Tetragonal Ti4CoNiCu2 from first principles

Ti4CoNiCu2 was derived from Ti2CoCu (P4/nmm; itself made from TiCu by substitution) by making a 1 + 1 superlattice of Co and Ni (100) planes.

How was it computed?
The geometry is from PBE (VASP, 500 eV cutoff) under symmetry constraints. Single-point runs followed with MS2 (GPAW). Values from the machine-learned potential PET-OMat-S follow a separate relaxation.

Computing times, on virtual CPUs of a shared server
Method | k-points | One run
PBE (VASP) | 13×13×3 | not given
MS2 (GPAW) | 13×13×3 | 15 min on 8 CPUs
PET-OMat-S | n/a | under 1 s on 1 CPU
One run is the wall time to compute the 8-atom cell from scratch, at fixed geometry with those k-points, plus any analysis of its bands, orbitals and charges, which differs between methods.

The density of states is a broadened average over interpolated bands, and can be 20% or more from the value at the Fermi level itself. The spins were started parallel, and another order may lie lower.

Where are the atoms?
The crystal is tetragonal, P4mm (No. 99), with a = 3.081 Å, c = 11.795 Å. Its sites are Ti 1b (1/2, 1/2, 0.1697), 1a (0, 0, 0.3186), 1b (1/2, 1/2, 0.6820), 1a (0, 0, 0.8310); Ni 1a (0, 0, 0.0609); Co 1b (1/2, 1/2, 0.9367); Cu 1b (1/2, 1/2, 0.4445), 1a (0, 0, 0.5567).

What does the calculation predict?
Property | Method and value
Formation energy (eV/atom) | PBE gives −0.175, PET-OMat-S gives −0.197
Spin moment per atom (μB) | PBE gives 0.14, MS2 gives 0.17
Volume per atom (Å³) | PBE gives 14.00, PET-OMat-S gives 13.88
Bulk modulus (GPa) | PET-OMat-S gives 136
Density of states within 0.4 eV of E_F (states/eV per atom) | PBE gives 0.95, MS2 gives 0.79

It has no band gap in PBE. All-electron PBE in the program Elk has no result, as it failed a test of convergence.

What is known of its stability?
At 0 K, PET-OMat-S finds no imaginary vibration in a supercell of 32 atoms.